Hf6AlInP2 (Amm2)

This crystal was built from Hf3AlN (Cmcm) by replacing N by P, then replacing 50% of the Al by In in an ordered pattern.

We optimised the atoms and lattice with plane-wave r2SCAN in our DFT code, keeping the symmetry. For comparison we relaxed it with the hybrid HSE06 (our DFT code), PBEsol (our DFT code) and the machine-learned potential MACE-MPA-0.

Computing times, on virtual CPUs of a shared AMD EPYC server
Method | k-points | One run
r2SCAN (our DFT code) | 10×10×4 | 2.7 min on 2 CPUs
r2SCAN (VASP) | 10×10×4 | not given
PBEsol (our DFT code) | 10×10×4 | 3 min on 1 CPU
r2SCAN+SOC (our DFT code) | 10×10×4 | 2.4 min on 6 CPUs
MS-B86bl (VASP) | 10×10×4 | not given
HSE06 (our DFT code) | 10×10×4 | 1.7 min on 16 CPUs
HSEsol (our DFT code) | 10×10×4 | 2.1 min on 16 CPUs
MACE-MPA-0 | n/a | under 1 s on 1 CPU
One run is the wall time to compute the 10-atom cell from scratch, at fixed geometry with those k-points, plus any analysis of its bands, orbitals and charges, which differs between methods.

The formation energy's elemental references include orthorhombic P. HSE06 tends to make a metal's bands too wide and its moments too large, so a GGA is often nearer to measurement. The density of states is a broadened average over interpolated bands, and can be 20% or more from the value at the Fermi level itself. The k-mesh alone can make changes of about 3% in the density of states, so its trend here is hardly resolved.

Property | r2SCAN | HSE06 | PBEsol | MACE-MPA-0
Formation energy (eV/atom) | −0.698 | −0.708 | −0.652 | −0.625
Volume per atom (Å³) | 20.21 | 20.30 | 19.76 | 20.13
Bulk modulus (GPa) | n/a | n/a | n/a | 110
Density of states within 0.4 eV of E_F (states/eV per atom) | 0.60 | 0.49 | 0.64 | n/a

It has no band gap in r2SCAN, and the states at the Fermi level are mainly Hf d. It has none in HSE06 or HSEsol either.

At 0 K, MACE-MPA-0 finds no imaginary vibration in a supercell of 40 atoms. Its r2SCAN energy of mixing from Hf3AlP and Hf3InP in the Cmcm structure is −4 meV/atom.

{"space_group": "Amm2 (No. 38)", "abc_angstrom": [9.616, 3.577, 11.752], "angles": [90, 90, 90], "sites": [["P", "4c", 0.2478, 0, 0.0032], ["In", "2b", 0.5, 0, 0.7456], ["Al", "2a", 0, 0, 0.2565], ["Hf", "2b", 0.5, 0, 0.041], ["Hf", "2a", 0, 0, 0.9455], ["Hf", "4c", 0.2913, 0, 0.3583], ["Hf", "4c", 0.1875, 0, 0.6443]]}